Tetragonal MgCu2TiTe4 from first principles

This crystal was derived from MgCu2SnTe4 (I-42m) by replacing Sn by Ti.

VASP relaxed the cell in r2SCAN, with PBE PAW potentials (Mg, Ti_sv, Cu, Te), a 500 eV cutoff, Gaussian smearing of 0.02 eV. That geometry also served for PBEsol+SOC (GPAW). A copy was also relaxed with the hybrid HSE06 (VASP) and PBEsol (VASP).

Computing times, on virtual CPUs of a shared AMD EPYC server
Method | k-points | One run
r2SCAN (VASP) | 6×6×6 | not given
r2SCAN (GPAW) | 6×6×6 | 8.1 min on 4 CPUs
PBEsol (VASP) | 6×6×6 | not given
PBEsol+SOC (GPAW) | 6×6×6 | 5.5 min on 2 CPUs
HSE06 (VASP) | 3×3×3 | not given
One run is the wall time to compute the 8-atom cell from scratch, at fixed geometry with those k-points, plus any analysis of its bands, orbitals and charges, which differs between methods. Semilocal runs correct the energies, forces and stresses of HSE06 (VASP) for a coarse k-mesh, and a single run's time leaves them out.

The HSE06 k-mesh is coarse, which can put its gap about 0.05 eV off.

{"space_group": "I-42m (No. 121)", "abc_angstrom": [6.159, 6.159, 12.121], "angles": [90, 90, 90], "sites": [["Mg", "2a", 0, 0, 0], ["Cu", "4d", 0, 0.5, 0.25], ["Ti", "2b", 0, 0, 0.5], ["Te", "8i", 0.2384, 0.2384, 0.3663]]}

Mg has 4 Te at 2.80 Å; Ti has 4 Te at 2.63 Å; Cu has 4 Te at 2.60 Å.

Property | r2SCAN | HSE06 | PBEsol | PBEsol+SOC
Band gap (eV) | 0.69 | 1.36 | 0.50 | 0.37
Formation energy (eV/atom) | −0.514 | −0.551 | −0.342 | n/a
Volume per atom (Å³) | 28.73 | 28.88 | 28.00 | n/a
Bulk modulus (GPa) | 51 | n/a | 53 | n/a
Harmonic-mean hole mass (m_e) | n/a | 1.62 | n/a | n/a
Shear modulus (GPa) | 14 | n/a | 11 | n/a
Debye temperature from elasticity (K) | 181 | n/a | 162 | n/a

In r2SCAN the gap is nearly direct; the valence edge is mainly Cu d and Te p; the conduction edge is mainly Ti d. Local-orbital WC in the program SIESTA disagrees on the harmonic-mean hole mass, giving 0.65 m_e.

At 0 K, PBEsol finds no imaginary vibration at the zone centre.